Relaxed structures: GeSb2Se4

One point defect at a time was put into GeSb2Se4: Ge vacancy; Sb-on-Ge antisite; Se-on-Sb antisite (site 1 of 2). The perfect cell has 28 atoms. Its lattice was held, and the atoms relaxed.

A neutral Sb-on-Ge antisite in GeSb2Se4 (R3m), 28-atom cell, relaxed in rev-vdW-DF2 (VASP):
{"group": "R3m", "cell": {"a": 8.043, "c": 38.936}, "sites": [["Ge", "9b", 0.0036, 0.5018, 0.5694], ["Sb", "3a", 0, 0, 0.4293], ["Sb", "3a", 0, 0, 0.5686], ["Sb", "3a", 0, 0, 0.9996], ["Sb", "9b", 0.0008, 0.5004, 0.9976], ["Sb", "9b", 0.001, 0.5005, 0.4284], ["Se", "3a", 0, 0, 0.1348], ["Se", "3a", 0, 0, 0.2894], ["Se", "3a", 0, 0, 0.7116], ["Se", "3a", 0, 0, 0.869], ["Se", "9b", 0.0091, 0.5045, 0.8676], ["Se", "9b", 0.1673, 0.3346, 0.0449], ["Se", "9b", 0.1675, 0.3349, 0.4685], ["Se", "9b", 0.1685, 0.337, 0.6229]]}

A neutral Se-on-Sb antisite (site 1 of 2) in GeSb2Se4 (R3m), 28-atom cell, relaxed in rev-vdW-DF2 (VASP):
{"group": "R3m", "cell": {"a": 8.043, "c": 38.936}, "sites": [["Ge", "3a", 0, 0, 0.568], ["Ge", "9b", 0.1683, 0.3365, 0.9013], ["Sb", "3a", 0, 0, 0.0026], ["Sb", "9b", 0.1672, 0.3344, 0.7582], ["Sb", "9b", 0.1674, 0.3348, 0.3288], ["Se", "3a", 0, 0, 0.1328], ["Se", "3a", 0, 0, 0.2875], ["Se", "3a", 0, 0, 0.4578], ["Se", "3a", 0, 0, 0.7094], ["Se", "3a", 0, 0, 0.8694], ["Se", "9b", 0.0024, 0.5012, 0.8677], ["Se", "9b", 0.1678, 0.3357, 0.6222], ["Se", "9b", 0.1707, 0.3414, 0.0443], ["Se", "9b", 0.1832, 0.3665, 0.4684]]}
